Crystal record: RbCuS (P63/mmc)

RbCuS was derived from NaCuS (P63/mmc) by replacing Na by Rb.

Our DFT code relaxed the cell in r2SCAN, with our DFT code's soft PAW datasets, plane waves to 500 eV, Gaussian smearing of 0.1 eV. A copy was also relaxed with the hybrid HSE06 (our DFT code), PBEsol (our DFT code) and the machine-learned potential PET-OMat-S.

Computing times, on virtual CPUs of a shared AMD EPYC server
Method | k-points | One run
r2SCAN (our DFT code) | 7×7×3 | 22 s on 1 CPU
r2SCAN (GPAW) | 7×7×3 | not given
PBEsol (our DFT code) | 7×7×3 | 16 s on 1 CPU
SCAN (VASP) | 7×7×3 | not given
HSE06 (our DFT code) | 7×7×3 | 38 s on 2 CPUs
HSE03 (our DFT code) | 7×7×3 | 47 s on 2 CPUs
PET-OMat-S | n/a | under 1 s on 1 CPU
One run is the wall time to compute the 6-atom cell from scratch, at fixed geometry with those k-points, plus any analysis of its bands, orbitals and charges, which differs between methods.

The formation energy's elemental references include the S8 molecule.

Property | r2SCAN | HSE06 | PBEsol | PET-OMat-S
Band gap (eV) | 0.73 | 1.52 | 0.39 | n/a
Formation energy (eV/atom) | −0.819 | −0.797 | −0.692 | −0.664
Volume per atom (Å³) | 23.28 | 23.78 | 22.56 | 23.79
Bulk modulus (GPa) | n/a | 41 | 47 | 40
Harmonic-mean electron mass (m_e) | 0.193 | 0.236 | 0.128 | n/a
Harmonic-mean hole mass (m_e) | 0.32 | 0.37 | 0.22 | n/a
Shear modulus (GPa) | n/a | 26 | 28 | 23
Debye temperature from elasticity (K) | n/a | 284 | 295 | 271
Highest TO phonon at Γ (cm⁻¹) | 234 | 224 | 253 | 208

In r2SCAN the gap is direct; the valence edge is mainly Cu d and S p. VdW-DF2 in the program VASP disagrees on the volume per atom, giving 25.74 Å³.

At 0 K, r2SCAN finds no imaginary vibration at the zone centre.

The crystal is hexagonal (P63/mmc). Its primitive cell in extended XYZ format, in Å:
6
Lattice="3.9855 0 0 -1.9928 3.4516 0 0 0 10.1537" pbc="T T T"
Rb 0 0 0
Rb 0 0 5.077
S 0 2.301 7.615
S 1.993 1.151 2.538
Cu 0 2.301 2.538
Cu 1.993 1.151 7.615